Relaxed structures: MgC2

In MgC2, a fraction x of the Mg atoms was replaced by Ca. Every composition used one cell of 12 atoms with 4 of these sites, and the atoms and the lattice relaxed.

CaMg3C8 (Immm), unstable to distortion according to a learned potential, relaxed in PBEsol:
{"group": "Immm", "cell": {"a": 5.534, "b": 5.958, "c": 9.969}, "sites": [["C", "4g", 0, 0.3953, 0], ["C", "4h", 0, 0.3939, 0.5], ["C", "8m", 0.1131, 0, 0.259], ["Ca", "2a", 0, 0, 0], ["Mg", "2c", 0, 0, 0.5], ["Mg", "4j", 0, 0.5, 0.2454]]}

CaMgC4 (Cmmm), relaxed in PBEsol:
{"group": "Cmmm", "cell": {"a": 5.518, "b": 6.243, "c": 5.157}, "sites": [["C", "4h", 0.1133, 0, 0.5], ["C", "4i", 0, 0.3993, 0], ["Ca", "2a", 0, 0, 0], ["Mg", "2c", 0, 0.5, 0.5]]}

Ca3MgC8 (Immm), unstable to distortion according to a learned potential, relaxed in PBEsol:
{"group": "Immm", "cell": {"a": 5.904, "b": 6.209, "c": 10.324}, "sites": [["C", "4e", 0.107, 0, 0], ["C", "4f", 0.1054, 0, 0.5], ["C", "8l", 0, 0.3988, 0.26], ["Ca", "2d", 0, 0.5, 0], ["Ca", "4i", 0, 0, 0.2512], ["Mg", "2b", 0, 0.5, 0.5]]}
